Crystal record: Ti2Mo3WC3 (P3m1)

This crystal was modelled from Ti2Ta3WC3 (P3m1; itself made from Ta2C by substitution) by replacing Ta by Mo.

Method
PBEsol: plane-wave DFT, gave the structure
HSE06: hybrid DFT, relaxed for itself

Computing times, on virtual CPUs of a shared AMD EPYC server
Method | k-points | One run
PBEsol | 11×11×2 | 30 s on 1 CPU
r2SCAN | 11×11×2 | 49 s on 1 CPU
HSE06 | 10×10×2 | 2.1 min on 2 CPUs
HSE12s+SOC | 10×10×2 | 3.2 min on 16 CPUs
One run is the wall time to compute the 9-atom cell from scratch, at fixed geometry with those k-points, plus any analysis of its bands, orbitals and charges, which differs between methods.

The formation energy's elemental references include diamond-cubic C. The resistivity is only the part that phonons cause in a perfect, ordered crystal, by the Boltzmann equation with harmonic phonons and no thermal expansion. In tests, half of 74 compounds measured 1.1 to 2 times r2SCAN's value, or 1.2 to 2.1 times PBEsol's, in part from their defects. A quarter measured more, carbides often several times as much, and a few about a third less than was computed. Spin-orbit coupling is left out, and can matter with W: in tests with Ta, W, Re, Ir and Pt, leaving it out put the resistivity 4 to 36% low. The mean over directions is the inverse of the mean conductivity, and is near a polycrystal's value. HSE06 tends to make a metal's bands too wide and its moments too large, so a GGA is often nearer to measurement.

Structure
Trigonal, P3m1 (No. 156), with a = 3.011 Å, c = 14.085 Å
C 1b (1/3, 2/3, 0.0001), 1b (1/3, 2/3, 0.3334), 1b (1/3, 2/3, 0.6667)
Ti 1a (0, 0, 0.2497), 1c (2/3, 1/3, 0.7507)
Mo 1c (2/3, 1/3, 0.0829), 1c (2/3, 1/3, 0.4182), 1a (0, 0, 0.9172)
W 1a (0, 0, 0.5810)

Properties
Formation energy (eV/atom): PBEsol gives −0.411, HSE06 gives −0.415
Volume per atom (Å³): PBEsol gives 12.28, HSE06 gives 12.29
Resistivity from phonons at 300 K (mean over directions), in μΩ cm: PBEsol gives 23.1
Bulk modulus (GPa): PBEsol gives 254

It has no band gap in PBEsol, and the states at the Fermi level are mainly Mo d and Ti d. It has none in HSE06 or HSE12s+SOC either.

Stability
At 0 K, PBEsol finds no imaginary vibration in a supercell of 450 atoms.